Relaxed structures: CsSrCl3

Shear strain was applied to CsSrCl3 between [100] and [010]. The strain is the decrease of the right angle between them, in hundredths of a radian. Only the atoms relaxed in the strained cells.

CsSrCl3 (P1), +0.75% shear strain between [100] and [010], relaxed in PBE (GPAW):
5
Lattice="-0.0017 -0.0044 -5.7136 0.0227 5.7132 0.0002 5.713 0.0212 0" pbc="T T T"
Cl 2.847 0.017 -2.952
Cl 5.722 2.87 -2.952
Sr 2.866 2.876 -2.926
Cl 2.857 2.859 -0.072
Cs 0.021 0.051 -0.01

CsSrCl3 (P1), +1.5% shear strain between [100] and [010], relaxed in PBE (GPAW):
5
Lattice="-0.0017 -0.0044 -5.7136 0.0441 5.7132 0.0002 5.713 0.0426 0" pbc="T T T"
Cl 2.848 0.028 -2.952
Cl 5.732 2.892 -2.952
Sr 2.877 2.886 -2.926
Cl 2.867 2.869 -0.072
Cs 0.023 0.052 -0.01

CsSrCl3 (P1), +2.25% shear strain between [100] and [010], relaxed in PBE (GPAW):
5
Lattice="-0.0017 -0.0044 -5.7136 0.0656 5.7132 0.0002 5.713 0.0641 0" pbc="T T T"
Cl 2.848 0.038 -2.952
Cl 5.743 2.913 -2.952
Sr 2.887 2.897 -2.926
Cl 2.877 2.88 -0.072
Cs 0.024 0.052 -0.01
